Relaxed structures: Ag9Al2Sn

One point defect at a time was put into Ag9Al2Sn: Sn-on-Al antisite; Ag vacancy (site 1 of 4); C interstitial. The perfect cell has 24 atoms. Its lattice was held, and the atoms relaxed.

Ag9Al2Sn (P4/mmm), relaxed in r2SCAN:
{"group": "P4/mmm", "cell": {"a": 4.157, "c": 12.068}, "sites": [["Ag", "1a", 0, 0, 0], ["Ag", "2e", 0, 0.5, 0.5], ["Ag", "2g", 0, 0, 0.3391], ["Ag", "4i", 0, 0.5, 0.1786], ["Al", "2h", 0.5, 0.5, 0.3388], ["Sn", "1c", 0.5, 0.5, 0]]}

Ag9Al2Sn (P4/mmm), relaxed in PBEsol:
{"group": "P4/mmm", "cell": {"a": 4.111, "c": 11.977}, "sites": [["Ag", "1a", 0, 0, 0], ["Ag", "2e", 0, 0.5, 0.5], ["Ag", "2g", 0, 0, 0.3386], ["Ag", "4i", 0, 0.5, 0.1776], ["Al", "2h", 0.5, 0.5, 0.3382], ["Sn", "1c", 0.5, 0.5, 0]]}

A neutral Sn-on-Al antisite in Ag9Al2Sn (P4/mmm), 24-atom cell, relaxed in r2SCAN:
{"group": "I4mm", "cell": {"a": 5.879, "c": 24.136}, "sites": [["Ag", "4b", 0, 0.5, 0.0014], ["Ag", "4b", 0, 0.5, 0.1682], ["Ag", "4b", 0, 0.5, 0.3304], ["Ag", "8c", 0.2444, 0.2444, 0.9135], ["Ag", "8c", 0.245, 0.245, 0.7473], ["Ag", "8c", 0.2496, 0.2496, 0.5892], ["Al", "2a", 0, 0, 0.1684], ["Al", "2a", 0, 0, 0.6675], ["Al", "2a", 0, 0, 0.8305], ["Sn", "2a", 0, 0, 0.0024], ["Sn", "2a", 0, 0, 0.3308], ["Sn", "2a", 0, 0, 0.5005]]}

A neutral Sn-on-Al antisite in Ag9Al2Sn (P4/mmm), 24-atom cell, relaxed in PBEsol:
{"group": "I4mm", "cell": {"a": 5.814, "c": 23.955}, "sites": [["Ag", "4b", 0, 0.5, 0.0013], ["Ag", "4b", 0, 0.5, 0.1681], ["Ag", "4b", 0, 0.5, 0.3306], ["Ag", "8c", 0.2449, 0.2449, 0.9138], ["Ag", "8c", 0.2453, 0.2453, 0.7474], ["Ag", "8c", 0.2496, 0.2496, 0.5888], ["Al", "2a", 0, 0, 0.1682], ["Al", "2a", 0, 0, 0.6673], ["Al", "2a", 0, 0, 0.8309], ["Sn", "2a", 0, 0, 0.0022], ["Sn", "2a", 0, 0, 0.3311], ["Sn", "2a", 0, 0, 0.5004]]}

A neutral Ag vacancy (site 1 of 4) in Ag9Al2Sn (P4/mmm), 24-atom cell, relaxed in r2SCAN:
{"group": "I4/mmm", "cell": {"a": 5.879, "c": 24.136}, "sites": [["Ag", "2b", 0, 0, 0.5], ["Ag", "4e", 0, 0, 0.1686], ["Ag", "4e", 0, 0, 0.3309], ["Ag", "8f", 0.25, 0.25, 0.25], ["Ag", "16m", 0.2486, 0.2486, 0.0877], ["Al", "8g", 0, 0.5, 0.1683], ["Sn", "4c", 0, 0.5, 0]]}

A neutral Ag vacancy (site 1 of 4) in Ag9Al2Sn (P4/mmm), 24-atom cell, relaxed in PBEsol:
{"group": "I4/mmm", "cell": {"a": 5.814, "c": 23.955}, "sites": [["Ag", "2b", 0, 0, 0.5], ["Ag", "4e", 0, 0, 0.1683], ["Ag", "4e", 0, 0, 0.3311], ["Ag", "8f", 0.25, 0.25, 0.25], ["Ag", "16m", 0.2488, 0.2488, 0.0872], ["Al", "8g", 0, 0.5, 0.168], ["Sn", "4c", 0, 0.5, 0]]}

A neutral C interstitial in Ag9Al2Sn (P4/mmm), 24-atom cell, relaxed in r2SCAN:
25
Lattice="4.1569 4.1569 0 4.1569 -4.1569 0 0 4.1569 -12.0681" pbc="T T T"
Ag 4.172 0.031 -11.98
Sn 2.064 2.127 -11.984
Sn 6.221 2.093 -11.984
Ag 4.114 4.188 -11.98
Ag 4.143 2.11 -9.902
Ag 2.064 4.188 -9.856
Ag 6.221 4.188 -9.915
Ag 4.143 6.267 -9.902
Ag 4.094 0.031 -8.009
Al 2.064 2.081 -8.005
Al 6.221 2.139 -8.005
Ag 4.192 4.188 -8.009
Ag 2.064 4.188 -6.263
Ag 6.221 4.188 -6.099
Ag 4.143 -2.047 -6.041
Ag 4.143 2.11 -6.041
Ag 3.929 0.031 -4.059
Al 6.221 2.02 -4.069
Al 2.064 2.199 -4.069
Ag 4.357 4.188 -4.059
C 6.221 0.031 -4.044
Ag 4.143 -2.047 -2.099
Ag 4.143 2.11 -2.099
Ag 2.064 0.031 -2.007
Ag 6.221 0.031 -1.848

A neutral C interstitial in Ag9Al2Sn (P4/mmm), 24-atom cell, relaxed in PBEsol:
25
Lattice="4.111 4.111 0 4.111 -4.111 0 0 4.111 -11.9774" pbc="T T T"
Ag 4.124 0.031 -11.895
Sn 2.042 2.099 -11.9
Sn 6.153 2.074 -11.9
Ag 4.071 4.142 -11.895
Ag 4.097 2.087 -9.837
Ag 2.042 4.142 -9.8
Ag 6.153 4.142 -9.844
Ag 4.097 6.198 -9.837
Ag 4.057 0.031 -7.948
Al 2.042 2.065 -7.948
Al 6.153 2.109 -7.948
Ag 4.138 4.142 -7.948
Ag 2.042 4.142 -6.186
Ag 4.097 -2.024 -5.993
Ag 4.097 2.087 -5.993
Ag 6.153 4.142 -6.045
Ag 3.913 0.031 -4.027
C 6.153 0.031 -4.009
Al 6.153 2.038 -4.027
Al 2.042 2.135 -4.027
Ag 4.282 4.142 -4.027
Ag 4.097 -2.024 -2.072
Ag 4.097 2.087 -2.072
Ag 2.042 0.031 -1.998
Ag 6.153 0.031 -1.852
